Relaxed structures: KLiCu2Br4

In KLiCu2Br4, one Li atom in 4 was replaced by Na, Mg or Zn. All runs used one cell of 32 atoms, in which the atoms and the lattice relaxed.

KLiCu2Br4 (I222), relaxed in PBEsol:
{"group": "I222", "cell": {"a": 6.678, "b": 7.714, "c": 8.324}, "sites": [["Br", "8k", 0.2332, 0.1788, 0.3261], ["Cu", "4j", 0, 0.5, 0.1508], ["K", "2a", 0, 0, 0], ["Li", "2c", 0, 0, 0.5]]}

KLiCu2Br4 (I222), relaxed in r2SCAN+D3(BJ)-ATM:
{"group": "I222", "cell": {"a": 6.751, "b": 7.71, "c": 8.219}, "sites": [["Br", "8k", 0.2325, 0.1794, 0.3266], ["Cu", "4j", 0, 0.5, 0.1537], ["K", "2a", 0, 0, 0], ["Li", "2c", 0, 0, 0.5]]}

Na substituting for Li in KLiCu2Br4 (I222), 1 in 4, relaxed in r2SCAN:
{"group": "F222", "cell": {"a": 13.783, "b": 15.735, "c": 16.735}, "sites": [["Br", "16k", 0.1159, 0.089, 0.4154], ["Br", "16k", 0.1286, 0.0911, 0.9042], ["Br", "16k", 0.1293, 0.1639, 0.664], ["Br", "16k", 0.1331, 0.1618, 0.1628], ["Cu", "16k", 0.0023, 0.2494, 0.1746], ["Cu", "16k", 0.2439, 0.002, 0.5759], ["K", "8g", 0, 0, 0.2524], ["K", "8h", 0.25, 0.25, 0.5011], ["Li", "4b", 0, 0, 0.5], ["Li", "4c", 0.25, 0.25, 0.25], ["Li", "4d", 0.25, 0.25, 0.75], ["Na", "4a", 0, 0, 0]]}

Na substituting for Li in KLiCu2Br4 (I222), 1 in 4, relaxed in PBEsol:
{"group": "F222", "cell": {"a": 13.578, "b": 15.492, "c": 16.623}, "sites": [["Br", "16k", 0.1157, 0.0906, 0.415], ["Br", "16k", 0.129, 0.093, 0.9026], ["Br", "16k", 0.1292, 0.1625, 0.6635], ["Br", "16k", 0.1335, 0.1602, 0.1622], ["Cu", "16k", 0.0029, 0.2496, 0.1746], ["Cu", "16k", 0.2429, 0.003, 0.5759], ["K", "8g", 0, 0, 0.2527], ["K", "8h", 0.25, 0.25, 0.5011], ["Li", "4b", 0, 0, 0.5], ["Li", "4c", 0.25, 0.25, 0.25], ["Li", "4d", 0.25, 0.25, 0.75], ["Na", "4a", 0, 0, 0]]}

Na substituting for Li in KLiCu2Br4 (I222), 1 in 4, relaxed in r2SCAN+D3(BJ)-ATM:
{"group": "F222", "cell": {"a": 13.713, "b": 15.501, "c": 16.411}, "sites": [["Br", "16k", 0.1154, 0.0907, 0.4148], ["Br", "16k", 0.1277, 0.0928, 0.9034], ["Br", "16k", 0.1298, 0.1621, 0.6634], ["Br", "16k", 0.1337, 0.16, 0.1623], ["Cu", "16k", 0.0026, 0.2497, 0.1731], ["Cu", "16k", 0.2438, 0.0022, 0.5774], ["K", "8g", 0, 0, 0.2521], ["K", "8h", 0.25, 0.25, 0.5008], ["Li", "4b", 0, 0, 0.5], ["Li", "4c", 0.25, 0.25, 0.25], ["Li", "4d", 0.25, 0.25, 0.75], ["Na", "4a", 0, 0, 0]]}

Mg substituting for Li in KLiCu2Br4 (I222), 1 in 4, relaxed in r2SCAN:
{"group": "F222", "cell": {"a": 13.684, "b": 15.412, "c": 16.893}, "sites": [["Br", "16k", 0.1124, 0.0915, 0.4121], ["Br", "16k", 0.1137, 0.0874, 0.912], ["Br", "16k", 0.1323, 0.1616, 0.1634], ["Br", "16k", 0.1378, 0.1601, 0.662], ["Cu", "16k", 0.0028, 0.2427, 0.3241], ["Cu", "16k", 0.2431, 0.0034, 0.573], ["K", "8g", 0, 0, 0.2553], ["K", "8h", 0.25, 0.25, 0.0035], ["Li", "4b", 0, 0, 0.5], ["Li", "4c", 0.25, 0.25, 0.25], ["Li", "4d", 0.25, 0.25, 0.75], ["Mg", "4a", 0, 0, 0]]}

Mg substituting for Li in KLiCu2Br4 (I222), 1 in 4, relaxed in PBEsol:
{"group": "F222", "cell": {"a": 13.446, "b": 15.217, "c": 16.475}, "sites": [["Br", "16k", 0.1117, 0.0938, 0.4113], ["Br", "16k", 0.1188, 0.0884, 0.9124], ["Br", "16k", 0.1295, 0.1617, 0.1628], ["Br", "16k", 0.1392, 0.1558, 0.6602], ["Cu", "16k", 0.0101, 0.2306, 0.3241], ["Cu", "16k", 0.2239, 0.0219, 0.573], ["K", "8g", 0, 0, 0.2515], ["K", "8h", 0.25, 0.25, 0.0054], ["Li", "4b", 0, 0, 0.5], ["Li", "4c", 0.25, 0.25, 0.25], ["Li", "4d", 0.25, 0.25, 0.75], ["Mg", "4a", 0, 0, 0]]}

Mg substituting for Li in KLiCu2Br4 (I222), 1 in 4, relaxed in r2SCAN+D3(BJ)-ATM:
{"group": "F222", "cell": {"a": 13.628, "b": 15.123, "c": 16.501}, "sites": [["Br", "16k", 0.111, 0.0942, 0.4117], ["Br", "16k", 0.114, 0.09, 0.9115], ["Br", "16k", 0.1332, 0.1593, 0.1629], ["Br", "16k", 0.1385, 0.1577, 0.6618], ["Cu", "16k", 0.006, 0.239, 0.3256], ["Cu", "16k", 0.2394, 0.007, 0.5747], ["K", "8g", 0, 0, 0.2538], ["K", "8h", 0.25, 0.25, 0.0032], ["Li", "4b", 0, 0, 0.5], ["Li", "4c", 0.25, 0.25, 0.25], ["Li", "4d", 0.25, 0.25, 0.75], ["Mg", "4a", 0, 0, 0]]}

Zn substituting for Li in KLiCu2Br4 (I222), 1 in 4, relaxed in r2SCAN:
{"group": "F222", "cell": {"a": 13.778, "b": 15.733, "c": 16.675}, "sites": [["Br", "16k", 0.1147, 0.0892, 0.4144], ["Br", "16k", 0.1275, 0.0897, 0.9077], ["Br", "16k", 0.1308, 0.1632, 0.6638], ["Br", "16k", 0.1324, 0.1622, 0.1629], ["Cu", "16k", 0.002, 0.2491, 0.3256], ["Cu", "16k", 0.2414, 0.0033, 0.5766], ["K", "8g", 0, 0, 0.2499], ["K", "8h", 0.25, 0.25, 0.0008], ["Li", "4b", 0, 0, 0.5], ["Li", "4c", 0.25, 0.25, 0.25], ["Li", "4d", 0.25, 0.25, 0.75], ["Zn", "4a", 0, 0, 0]]}

Zn substituting for Li in KLiCu2Br4 (I222), 1 in 4, relaxed in PBEsol:
{"group": "F222", "cell": {"a": 13.492, "b": 15.356, "c": 16.493}, "sites": [["Br", "16k", 0.1139, 0.0907, 0.4137], ["Br", "16k", 0.1226, 0.0887, 0.9142], ["Br", "16k", 0.1298, 0.1626, 0.1624], ["Br", "16k", 0.1372, 0.157, 0.6617], ["Cu", "16k", 0.0011, 0.2424, 0.3253], ["Cu", "16k", 0.2269, 0.0198, 0.5751], ["K", "8g", 0, 0, 0.2486], ["K", "8h", 0.25, 0.25, 0.0046], ["Li", "4b", 0, 0, 0.5], ["Li", "4c", 0.25, 0.25, 0.25], ["Li", "4d", 0.25, 0.25, 0.75], ["Zn", "4a", 0, 0, 0]]}

Zn substituting for Li in KLiCu2Br4 (I222), 1 in 4, relaxed in r2SCAN+D3(BJ)-ATM:
{"group": "F222", "cell": {"a": 13.719, "b": 15.484, "c": 16.332}, "sites": [["Br", "16k", 0.1142, 0.0909, 0.4139], ["Br", "16k", 0.1271, 0.0916, 0.9069], ["Br", "16k", 0.1312, 0.1614, 0.6633], ["Br", "16k", 0.133, 0.1605, 0.1622], ["Cu", "16k", 0.0028, 0.2484, 0.3271], ["Cu", "16k", 0.2402, 0.0046, 0.578], ["K", "8g", 0, 0, 0.2496], ["K", "8h", 0.25, 0.25, 0.0007], ["Li", "4b", 0, 0, 0.5], ["Li", "4c", 0.25, 0.25, 0.25], ["Li", "4d", 0.25, 0.25, 0.75], ["Zn", "4a", 0, 0, 0]]}
